Cubic TaWTi2 from first principles

TaWTi2 was modelled from TaWMo2 (F-43m; itself made from W by substitution) by replacing Mo by Ti.

PBEsol: plane-wave DFT (our DFT code), gave the structure
SevenNet-l3i5: machine-learned potential, relaxed for itself
r2SCAN: meta-GGA DFT (our DFT code), relaxed for itself

Computing times, on virtual CPUs of a shared Intel Xeon (Granite Rapids) server
Method | k-points | One run
PBEsol (our DFT code) | 11×11×11 | 85 s on 1 CPU
r2SCAN (our DFT code) | 11×11×11 | 2.2 min on 1 CPU
SevenNet-l3i5 | n/a | under 1 s on 1 CPU
One run is the wall time to compute the 4-atom cell from scratch, at fixed geometry with those k-points, plus any analysis of its bands, orbitals and charges, which differs between methods.

The plasma energy is the unscreened one, from the bands' slopes on the Fermi surface, which was sampled on a fine grid of its own, and not on the k-mesh. It is not the plasmon's energy, which is shifted by transitions between bands. Among metals that have been measured, Drude fits to optical data mostly come within 10% of such values for simple and noble metals. They are up to about 40% lower for transition metals and their compounds, and lower still for strongly correlated ones. Spin-orbit coupling can matter with Ta and W: in tests on metals with 5d elements, it lowered the plasma energy by 5% typically and 17% at most. The spins were started parallel, and another order may lie lower.

Cubic, F-43m (No. 216), with a = 6.396 Å
Ti 4a (0, 0, 0), 4c (1/4, 1/4, 1/4)
Ta 4b (0, 0, 1/2)
W 4d (1/4, 1/4, 3/4)

Method | Formation energy (eV/atom) | Spin moment per atom (μB) | Volume per atom (Å³) | Drude plasma energy (mean over directions), in eV
PBEsol | 0.006 | 0.06 | 16.35 | 6.83
SevenNet-l3i5 | −0.112 | n/a | 17.01 | n/a
r2SCAN | n/a | 0.50 | n/a | n/a

It has no band gap in PBEsol, and the states at the Fermi level are mainly Ti d. In ABINIT, PBEsol gives a spin moment per atom of 0.17 μB. With 14×14×14 k-points in place of 11×11×11, PBEsol gives a spin moment per atom of 0.00 μB.

At 0 K, PBEsol finds no imaginary vibration at the zone centre, though SevenNet-l3i5 finds almost no stiffness against one strain.